Computed properties of NbNiCu2 (F-43m)

This crystal was derived from NbNiAl2 (I-4m2; itself made from NbAl3 by substitution) by replacing Al by Cu.

Structure relaxed by PBE in the program Quantum ESPRESSO. Relaxed separately: the machine-learned potential PET-OMat-S, r2SCAN (VASP) and PBEsol (VASP).

Computing times, on virtual CPUs of a shared server
Method | k-points | One run
PBE (Quantum ESPRESSO) | 13×13×13 | 61 s on 4 CPUs
PBEsol (VASP) | 13×13×13 | not given
r2SCAN (VASP) | 13×13×13 | not given
PET-OMat-S | n/a | under 1 s on 1 CPU
One run is the wall time to compute the 4-atom cell from scratch, at fixed geometry with those k-points, plus any analysis of its bands, orbitals and charges, which differs between methods.

The cell's proportions changed by 53% as it relaxed. A machine-learned potential finds that this structure, once disturbed, distorts and gains at least 41 meV per atom. The density of states is a broadened average over interpolated bands, and can be 20% or more from the value at the Fermi level itself. The properties listed below are for a state with no moment on Ni. The Fermi velocity is from interpolated bands, which at times puts it 10 to 20% too low.

Formation energy (eV/atom): PBE gives 0.001, PET-OMat-S gives 0.019, r2SCAN gives 0.016, PBEsol gives 0.013
Volume per atom (Å³): PBE gives 13.19, PET-OMat-S gives 13.21, r2SCAN gives 12.85, PBEsol gives 12.75
Bulk modulus (GPa): PET-OMat-S gives 170
Density of states at E_F (states/eV per atom): PBE gives 0.93, r2SCAN gives 0.88, PBEsol gives 0.92
Mean Fermi velocity (10⁵ m/s): PBE gives 2.5, r2SCAN gives 2.7, PBEsol gives 2.5

It has no band gap in PBE, and the states at the Fermi level are mainly Nb d and Ni d.

At 0 K, PET-OMat-S finds it unstable, with imaginary vibration in a supercell of 32 atoms (down to 64i cm⁻¹).

The crystal is cubic (F-43m). Its primitive cell in extended XYZ format, in Å:
4
Lattice="-2.1052 2.1052 2.9771 2.1052 -2.1052 2.9771 2.1052 2.1052 -2.9771" pbc="T T T"
Cu 0 0 2.977
Cu 2.105 0 1.489
Ni 0 2.105 1.489
Nb 0 0 0